Relaxed structures: AlBN2

A uniaxial stress strained AlBN2 along [11-20]. Positive strain is tensile. The atoms and the rest of the lattice relaxed, so that the only stress is the imposed one.

AlBN2 (P3m1), -1% uniaxial strain along [11-20], relaxed in PBEsol (GPAW):
{"group": "Cm", "cell": {"a": 4.961, "b": 2.825, "c": 4.68, "beta": 90.18}, "sites": [["Al", "2a", 0.3329, 0, 0.4967], ["B", "2a", 0.4983, 0.5, 0.014], ["N", "2a", 0.0013, 0, 0.3379], ["N", "2a", 0.3342, 0, 0.9014]]}

AlBN2 (P3m1), -2% uniaxial strain along [11-20], relaxed in PBEsol (GPAW):
{"group": "Cm", "cell": {"a": 4.983, "b": 2.796, "c": 4.685, "beta": 90.38}, "sites": [["Al", "2a", 0.3325, 0, 0.4971], ["B", "2a", 0.4964, 0.5, 0.014], ["N", "2a", 0.0026, 0, 0.3376], ["N", "2a", 0.3352, 0, 0.9013]]}

AlBN2 (P3m1), -3% uniaxial strain along [11-20], relaxed in PBEsol (GPAW):
{"group": "Cm", "cell": {"a": 5.01, "b": 2.768, "c": 4.688, "beta": 90.63}, "sites": [["Al", "2a", 0.332, 0, 0.4975], ["B", "2a", 0.4943, 0.5, 0.0141], ["N", "2a", 0.0039, 0, 0.3373], ["N", "2a", 0.3365, 0, 0.9011]]}

AlBN2 (P3m1), -3% uniaxial strain along [11-20], other dimensions held, relaxed in PBEsol (GPAW):
{"group": "Cm", "cell": {"a": 4.942, "b": 2.768, "c": 4.675, "beta": 90.0}, "sites": [["Al", "2a", 0.3313, 0, 0.4983], ["B", "2a", 0.4973, 0.5, 0.0135], ["N", "2a", 0.0025, 0, 0.3368], ["N", "2a", 0.3355, 0, 0.9014]]}
